Relaxed structures: Zn4Ta2O9

Biaxial strain was applied to Zn4Ta2O9 in the (0001) plane. Positive strain is tensile. The atoms and the rest of the lattice relaxed, so that the only stress is the imposed one.

Zn4Ta2O9 (P-3c1), relaxed in r2SCAN (VASP):
{"group": "P-3c1", "cell": {"a": 5.183, "c": 14.173}, "sites": [["O", "6f", 0, 0.2858, 0.25], ["O", "12g", 0.0224, 0.3418, 0.9159], ["Ta", "4c", 0, 0, 0.1409], ["Zn", "4d", "1/3", "2/3", 0.016], ["Zn", "4d", "1/3", "2/3", 0.3015]]}

Zn4Ta2O9 (P-3c1), -0.5% biaxial strain in the (0001) plane, relaxed in r2SCAN (VASP):
{"group": "P-3c1", "cell": {"a": 5.158, "c": 14.227}, "sites": [["O", "6f", 0, 0.2861, 0.25], ["O", "12g", 0.0221, 0.3425, 0.9158], ["Ta", "4c", 0, 0, 0.1411], ["Zn", "4d", "1/3", "2/3", 0.0156], ["Zn", "4d", "1/3", "2/3", 0.3017]]}

Zn4Ta2O9 (P-3c1), -0.5% biaxial strain in the (0001) plane, relaxed in LDA (VASP):
{"group": "P-3c1", "cell": {"a": 5.094, "c": 14.079}, "sites": [["O", "6f", 0, 0.2874, 0.25], ["O", "12g", 0.0226, 0.3456, 0.9163], ["Ta", "4c", 0, 0, 0.1412], ["Zn", "4d", "1/3", "2/3", 0.0158], ["Zn", "4d", "1/3", "2/3", 0.3031]]}

Zn4Ta2O9 (P-3c1), -1% biaxial strain in the (0001) plane, relaxed in r2SCAN (VASP):
{"group": "P-3c1", "cell": {"a": 5.132, "c": 14.289}, "sites": [["O", "6f", 0, 0.2868, 0.25], ["O", "12g", 0.0222, 0.3431, 0.9157], ["Ta", "4c", 0, 0, 0.1416], ["Zn", "4d", "1/3", "2/3", 0.0156], ["Zn", "4d", "1/3", "2/3", 0.3028]]}

Zn4Ta2O9 (P-3c1), -1% biaxial strain in the (0001) plane, relaxed in LDA (VASP):
{"group": "P-3c1", "cell": {"a": 5.069, "c": 14.144}, "sites": [["O", "6f", 0, 0.288, 0.25], ["O", "12g", 0.0224, 0.3461, 0.9162], ["Ta", "4c", 0, 0, 0.1416], ["Zn", "4d", "1/3", "2/3", 0.0154], ["Zn", "4d", "1/3", "2/3", 0.3036]]}

Zn4Ta2O9 (P-3c1), -1.5% biaxial strain in the (0001) plane, relaxed in r2SCAN (VASP):
{"group": "P-3c1", "cell": {"a": 5.106, "c": 14.352}, "sites": [["O", "6f", 0, 0.2874, 0.25], ["O", "12g", 0.022, 0.3436, 0.9156], ["Ta", "4c", 0, 0, 0.142], ["Zn", "4d", "1/3", "2/3", 0.0152], ["Zn", "4d", "1/3", "2/3", 0.3036]]}

Zn4Ta2O9 (P-3c1), -1.5% biaxial strain in the (0001) plane, relaxed in LDA (VASP):
{"group": "P-3c1", "cell": {"a": 5.043, "c": 14.212}, "sites": [["O", "6f", 0, 0.2885, 0.25], ["O", "12g", 0.0222, 0.3466, 0.9161], ["Ta", "4c", 0, 0, 0.142], ["Zn", "4d", "1/3", "2/3", 0.015], ["Zn", "4d", "1/3", "2/3", 0.3042]]}

Zn4Ta2O9 (P-3c1), -1.5% biaxial strain in the (0001) plane, other dimensions held, relaxed in r2SCAN (VASP):
{"group": "P-3c1", "cell": {"a": 5.106, "c": 14.165}, "sites": [["O", "6f", 0, 0.2874, 0.25], ["O", "12g", 0.0225, 0.3448, 0.9158], ["Ta", "4c", 0, 0, 0.1414], ["Zn", "4d", "1/3", "2/3", 0.0158], ["Zn", "4d", "1/3", "2/3", 0.3033]]}

Zn4Ta2O9 (P-3c1), -1.5% biaxial strain in the (0001) plane, other dimensions held, relaxed in LDA (VASP):
{"group": "P-3c1", "cell": {"a": 5.043, "c": 14.013}, "sites": [["O", "6f", 0, 0.2886, 0.25], ["O", "12g", 0.0227, 0.3479, 0.9163], ["Ta", "4c", 0, 0, 0.1413], ["Zn", "4d", "1/3", "2/3", 0.0157], ["Zn", "4d", "1/3", "2/3", 0.3042]]}
